Relaxed structures: W4S7Se

In W4S7Se, one Se atom in 4 was replaced by Cl, As or Sb. All runs used one cell of 48 atoms, in which the atoms and the lattice relaxed.

Cl substituting for Se in W4S7Se (P3m1), 1 in 4, spin-polarized, relaxed in PBE+D3(BJ):
{"group": "P3m1", "cell": {"a": 6.321, "c": 24.491}, "sites": [["Cl", "1c", "2/3", "1/3", 0.5551], ["S", "1a", 0, 0, 0.3078], ["S", "1a", 0, 0, 0.4365], ["S", "1a", 0, 0, 0.8124], ["S", "1a", 0, 0, 0.941], ["S", "1c", "2/3", "1/3", 0.0602], ["S", "1c", "2/3", "1/3", 0.1886], ["S", "1c", "2/3", "1/3", 0.6973], ["S", "3d", 0.0001, 0.5, 0.4362], ["S", "3d", 0.0002, 0.5001, 0.8126], ["S", "3d", 0.1667, 0.3333, 0.0602], ["S", "3d", 0.1667, 0.3333, 0.1886], ["S", "3d", 0.1701, 0.3402, 0.6918], ["S", "3d", 0.5, 0, 0.3078], ["S", "3d", 0.5, 0, 0.941], ["Se", "3d", 0.167, 0.334, 0.5585], ["W", "1a", 0, 0, 0.1244], ["W", "1a", 0, 0, 0.6294], ["W", "1c", "2/3", "1/3", 0.3721], ["W", "1c", "2/3", "1/3", 0.8768], ["W", "3d", 0.1666, 0.3332, 0.372], ["W", "3d", 0.1667, 0.3333, 0.8768], ["W", "3d", 0.5, 0.0001, 0.1244], ["W", "3d", 0.5087, 0.0173, 0.6294]]}

Sb substituting for Se in W4S7Se (P3m1), 1 in 4, spin-polarized, relaxed in PBE+D3(BJ):
{"group": "P3m1", "cell": {"a": 6.338, "c": 24.587}, "sites": [["S", "1a", 0, 0, 0.3061], ["S", "1a", 0, 0, 0.4341], ["S", "1a", 0, 0, 0.8134], ["S", "1a", 0, 0, 0.941], ["S", "1c", "2/3", "1/3", 0.0597], ["S", "1c", "2/3", "1/3", 0.1873], ["S", "1c", "2/3", "1/3", 0.6967], ["S", "3d", 0.0001, 0.5, 0.8134], ["S", "3d", 0.0014, 0.5007, 0.4339], ["S", "3d", 0.1667, 0.3333, 0.0597], ["S", "3d", 0.1667, 0.3334, 0.1873], ["S", "3d", 0.1668, 0.3337, 0.6959], ["S", "3d", 0.5, 0, 0.941], ["S", "3d", 0.5002, 0.0005, 0.3062], ["Sb", "1c", "2/3", "1/3", 0.5475], ["Se", "3d", 0.1663, 0.3327, 0.5621], ["W", "1a", 0, 0, 0.1235], ["W", "1a", 0, 0, 0.6326], ["W", "1c", "2/3", "1/3", 0.3703], ["W", "1c", "2/3", "1/3", 0.8772], ["W", "3d", 0.1666, 0.3331, 0.3699], ["W", "3d", 0.1667, 0.3333, 0.8772], ["W", "3d", 0.5, 0, 0.1235], ["W", "3d", 0.5021, 0.0041, 0.6333]]}
